Crystal record: KNa5P2 (P-6m2)

This crystal was derived from Na3P (P63/mmc) by replacing 16.7% of the Na by K in an ordered pattern.

The geometry is from PBEsol (VASP, 450 eV cutoff) under symmetry constraints. Single-point runs followed with the hybrid HSE06@PBE (GPAW). Values from the machine-learned potential SevenNet-0 follow a separate relaxation.

Computing times, on virtual CPUs of a shared Intel Xeon server
Method | k-points | One run
PBEsol (VASP) | 6×6×3 | not given
HSE06@PBE (GPAW) | 3×3×2 | 53 s on 2 CPUs
SevenNet-0 | n/a | under 1 s on 1 CPU
One run is the wall time to compute the 8-atom cell from scratch, at fixed geometry with those k-points, plus any analysis of its bands, orbitals and charges, which differs between methods.

A machine-learned potential finds that this structure, once disturbed, distorts and gains at least 29 meV per atom. The formation energy's elemental references include orthorhombic P.

Property | Method and value
Band gap (eV) | PBEsol gives 0.13, HSE06@PBE gives 0.81
Formation energy (eV/atom) | PBEsol gives −0.262, SevenNet-0 gives −0.256
Volume per atom (Å³) | PBEsol gives 25.33, SevenNet-0 gives 26.39
Bulk modulus (GPa) | PBEsol gives 23
Shear modulus (GPa) | PBEsol gives 7

At 0 K, PBEsol finds no imaginary vibration at the zone centre, though SevenNet-0 finds it unstable against strain.

The crystal is hexagonal (P-6m2). Its primitive cell in JSON:
{"lattice_angstrom": [[5.1803, 0.0, 0.0], [-2.5902, 4.4863, 0.0], [0.0, 0.0, 8.7192]], "species": ["K", "Na", "Na", "Na", "Na", "Na", "P", "P"], "fractional": [[0.0, 0.0, 0.25], [0.0, 0.0, 0.75], [0.3333, 0.6667, 0.5762], [0.6667, 0.3333, 0.0761], [0.6667, 0.3333, 0.4239], [0.3333, 0.6667, 0.9238], [0.3333, 0.6667, 0.25], [0.6667, 0.3333, 0.75]]}